Relaxed structures: InAl5N6

One point defect at a time was put into InAl5N6: N vacancy (site 4 of 4); Al vacancy (site 1 of 3); Al vacancy (site 2 of 3). The perfect cell has 24 atoms. Its lattice was held, and the atoms relaxed.

A neutral N vacancy (site 4 of 4) in InAl5N6 (R3), 24-atom cell, spin-polarized, relaxed in r2SCAN (VASP):
23
Lattice="-2.7517 -4.7661 0 2.7517 -4.7661 0 0 3.1774 10.2044" pbc="T T T"
Al 0 -6.355 0.017
In 0 -3.177 0.08
N 0.706 -7.964 0.642
N -1.746 -6.161 0.642
N 1.041 -4.939 0.642
Al 0.981 -4.827 2.529
Al -1.919 -3.202 2.529
Al 0.938 -1.503 2.529
N 0 -6.355 3.015
N 0 0 3.227
In 0 -6.355 5.13
Al 0 -3.177 5.087
Al 0 0 5.138
N 1.001 -4.593 5.768
N -1.726 -3.336 5.768
N 0.726 -1.603 5.768
Al 0.92 -4.726 7.656
Al -1.801 -3.2 7.656
Al 0.881 -1.606 7.656
N 0 0 8.146
N 0 -6.355 8.202
N 0 -3.177 8.312
Al 0 -6.355 10.142

A neutral N vacancy (site 4 of 4) in InAl5N6 (R3), 24-atom cell, spin-polarized, relaxed in PBEsol (GPAW):
23
Lattice="-2.759 -4.7788 0 2.759 -4.7788 0 0 3.1859 10.2396" pbc="T T T"
Al 0 -6.372 0.021
In 0 -3.186 0.062
N 0.725 -7.985 0.646
N -1.76 -6.192 0.646
N 1.035 -4.938 0.646
Al 0.975 -4.822 2.541
Al -1.905 -3.212 2.541
Al 0.93 -1.523 2.541
N 0 -6.372 3.026
N 0 0 3.239
In 0 -6.372 5.139
Al 0 -3.186 5.099
Al 0 0 5.158
N 0.995 -4.617 5.786
N -1.737 -3.332 5.786
N 0.742 -1.608 5.786
Al 0.918 -4.742 7.684
Al -1.807 -3.203 7.684
Al 0.889 -1.613 7.684
N 0 -6.372 8.237
N 0 0 8.17
N 0 -3.186 8.342
Al 0 -6.372 10.18

A neutral Al vacancy (site 1 of 3) in InAl5N6 (R3), 24-atom cell, spin-polarized, relaxed in r2SCAN (VASP):
23
Lattice="-2.7517 -4.7661 0 2.7517 -4.7661 0 0 3.1774 10.2044" pbc="T T T"
Al 2.704 -4.794 0.005
In -0.052 -3.184 0.008
Al -0.04 -6.342 0.09
N 0.693 -7.968 0.641
N -1.797 -6.2 0.699
N 0.987 -4.909 0.71
Al -1.88 -3.184 2.534
Al 0.941 -4.771 2.576
Al 0.911 -1.547 2.558
N -0.006 -6.351 3.047
N -0.019 -3.158 3.096
N 0.011 0.014 3.205
Al 0.01 -3.12 5.016
Al 0.082 0.025 5.113
In 0.041 -6.324 5.189
N 1.06 -4.539 5.52
N -1.676 -3.307 5.737
N 0.757 -1.589 5.726
Al -1.766 -3.22 7.593
Al 0.883 -1.68 7.584
N 0.286 -0.043 8.157
N -0.155 -6.668 8.31
N -0.137 -2.969 8.424

A neutral Al vacancy (site 1 of 3) in InAl5N6 (R3), 24-atom cell, spin-polarized, relaxed in PBEsol (GPAW):
23
Lattice="-2.759 -4.7788 0 2.759 -4.7788 0 0 3.1859 10.2396" pbc="T T T"
Al 2.71 -4.806 0.001
Al -0.04 -6.353 0.093
N 0.71 -7.987 0.64
N 0.982 -4.906 0.72
N 0.948 -1.45 0.703
Al -1.877 -3.193 2.542
Al 0.943 -4.775 2.597
Al 0.908 -1.556 2.571
N -0.006 -6.369 3.057
N -0.021 -3.164 3.108
N 0.014 0.015 3.214
Al 0.014 -3.135 5.033
Al 0.082 0.023 5.135
In 0.045 -6.342 5.199
N 1.057 -4.57 5.523
N 0.777 -1.598 5.741
N -1.686 -3.306 5.754
Al -1.776 -3.225 7.622
Al 0.891 -1.686 7.612
N 0.276 -0.044 8.183
N 2.602 -1.91 8.351
N -0.143 -2.971 8.462
In -0.049 -0.006 10.231

A neutral Al vacancy (site 2 of 3) in InAl5N6 (R3), 24-atom cell, spin-polarized, relaxed in r2SCAN (VASP):
23
Lattice="-2.7517 -4.7661 0 2.7517 -4.7661 0 0 3.1774 10.2044" pbc="T T T"
Al 0 -6.355 0.046
In 0 -3.177 0.035
N 0.736 -7.955 0.644
N -1.753 -6.192 0.644
N 1.018 -4.918 0.644
Al 0.953 -4.789 2.527
Al -1.872 -3.197 2.527
Al 0.919 -1.546 2.527
N 0 -6.355 2.991
N 0 0 3.027
N 0 -3.177 3.065
Al 0 -3.177 4.947
In 0 -6.355 5.084
N 0.794 -4.577 5.84
N -1.609 -3.165 5.84
N 0.815 -1.79 5.84
Al 0.91 -4.731 7.701
Al -1.801 -3.189 7.701
Al 0.89 -1.612 7.701
N 0 0 8.108
N 0 -6.355 8.26
N 0 -3.177 8.357
Al 0 -6.355 10.197

A neutral Al vacancy (site 2 of 3) in InAl5N6 (R3), 24-atom cell, spin-polarized, relaxed in PBEsol (GPAW):
23
Lattice="-2.759 -4.7788 0 2.759 -4.7788 0 0 3.1859 10.2396" pbc="T T T"
Al 0 -6.372 0.047
In 0 -3.186 0.022
N 0.752 -7.976 0.648
N -1.765 -6.22 0.648
N 1.014 -4.919 0.648
Al 0.943 -4.795 2.543
Al -1.866 -3.198 2.543
Al 0.922 -1.564 2.543
N 0 -6.372 3.013
N 0 0 3.016
N 0 -3.186 3.082
Al 0 -3.186 4.977
In 0 -6.372 5.11
N 0.802 -4.602 5.854
N -1.627 -3.172 5.854
N 0.825 -1.784 5.854
Al 0.909 -4.747 7.719
Al -1.806 -3.193 7.719
Al 0.897 -1.618 7.719
N 0 0 8.142
N 0 -6.372 8.294
N 0 -3.186 8.387
Al 0 -6.372 10.231
